Computed properties of Sr3Ca5In2Bi2 (Fmm2)

Sr3Ca5In2Bi2 was modelled from Ca4AlBi (P4mm; itself made from Mg2Si by substitution) by replacing Al by In, then replacing 37.5% of the Ca by Sr in an ordered pattern.

Structure relaxed by r2SCAN in the program VASP. Relaxed separately: PBE (VASP) and the machine-learned potential PET-OMat-S.

Computing times, on virtual CPUs of a shared server
Method | k-points | One run
r2SCAN (VASP) | 5×5×5 | not given
r2SCAN (GPAW) | 5×5×5 | 42 min on 8 CPUs
PBE (VASP) | 5×5×5 | not given
SCAN (VASP) | 5×5×5 | not given
PET-OMat-S | n/a | under 1 s on 1 CPU
One run is the wall time to compute the 12-atom cell from scratch, at fixed geometry with those k-points, plus any analysis of its bands, orbitals and charges, which differs between methods.

The density of states is a broadened average over interpolated bands, and can be 20% or more from the value at the Fermi level itself.

data_Sr3Ca5In2Bi2
_symmetry_space_group_name_H-M 'Fmm2'
_symmetry_Int_Tables_number 42
_cell_length_a 10.11
_cell_length_b 10.118
_cell_length_c 17.156
_cell_angle_alpha 90
_cell_angle_beta 90
_cell_angle_gamma 90
loop_
_atom_site_label
_atom_site_fract_x
_atom_site_fract_y
_atom_site_fract_z
In1 0 0.259 0.3737
Ca1 0 0 0.7523
Sr1 0 0 0.2555
Sr2 0 0.2544 0.0669
Ca2 0.25 0.25 0.2549
Ca3 0.2594 0 0.429
Bi1 0.2527 0 0.1217

Property | Method and value
Formation energy (eV/atom) | r2SCAN gives −0.643, PBE gives −0.519, PET-OMat-S gives −0.518
Volume per atom (Å³) | r2SCAN gives 36.56, PBE gives 36.88, PET-OMat-S gives 36.87
Bulk modulus (GPa) | PET-OMat-S gives 25
Density of states within 0.4 eV of E_F (states/eV per atom) | r2SCAN gives 0.58, PBE gives 0.67

It has no band gap in r2SCAN, and the states at the Fermi level are mainly Ca d and In p.

At 0 K, PET-OMat-S finds no imaginary vibration in a supercell of 48 atoms. Its r2SCAN energy of mixing from Ca4InBi and Sr4InBi in the P4mm structure is −21 meV/atom.